Crystal record: Mg3ZnSeSTe2 (Pmm2)

This crystal was derived from Hg3ZnSe2Te2 (Pmm2; itself made from HgTe by substitution) by replacing Hg by Mg, then making a 1 + 1 superlattice of Se and S (010) planes ({100} on the underlying tetragonal axes).

Structure relaxed by HSE06 in our DFT code. Relaxed separately: r2SCAN (our DFT code) and the machine-learned potential PET-MAD-S 1.6.

Computing times, on virtual CPUs of a shared AMD EPYC server
Method | k-points | One run
HSE06 (our DFT code) | 6×4×3 | 2 min on 2 CPUs
HSE06 (VASP) | 4×3×2 | not given
r2SCAN (our DFT code) | 6×4×3 | 67 s on 1 CPU
r2SCAN+D4 (our DFT code) | 6×4×3 | 36 s on 1 CPU
mTASK (VASP) | 6×4×3 | not given
r2SCANh (VASP) | 4×3×2 | not given
PET-MAD-S 1.6 | n/a | under 1 s on 1 CPU
One run is the wall time to compute the 8-atom cell from scratch, at fixed geometry with those k-points, plus any analysis of its bands, orbitals and charges, which differs between methods. Semilocal runs correct the energies, forces and stresses of HSE06 (VASP) for a coarse k-mesh, and a single run's time leaves them out.

Spin-orbit coupling is left out of the properties listed below, though the crystal holds Te. The formation energy's elemental references include the S8 molecule.

Band gap (eV): HSE06 gives 2.35, r2SCAN gives 2.01
Formation energy (eV/atom): HSE06 gives −1.105, r2SCAN gives −1.129, PET-MAD-S 1.6 gives −1.152
Volume per atom (Å³): HSE06 gives 27.86, r2SCAN gives 27.75, PET-MAD-S 1.6 gives 27.70
Bulk modulus (GPa): PET-MAD-S 1.6 gives 46

In HSE06 the gap is indirect; the valence edge is mainly Te p. mTASK in the program VASP disagrees on the band gap, giving 3.48 eV. LDA in the program GPAW disagrees on the band gap, giving 1.31 eV.

At 0 K, PET-MAD-S 1.6 finds no imaginary vibration in a supercell of 32 atoms.

data_Mg3ZnSeSTe2
_symmetry_space_group_name_H-M 'Pmm2'
_symmetry_Int_Tables_number 25
_cell_length_a 4.276
_cell_length_b 8.613
_cell_length_c 6.051
_cell_angle_alpha 90
_cell_angle_beta 90
_cell_angle_gamma 90
loop_
_atom_site_label
_atom_site_fract_x
_atom_site_fract_y
_atom_site_fract_z
Zn1 0 0 0.9913
S1 0.5 0.5 0.7435
Se1 0.5 0 0.765
Te1 0 0.2495 0.2421
Mg1 0 0.5 0.9573
Mg2 0.5 0.2537 0.5294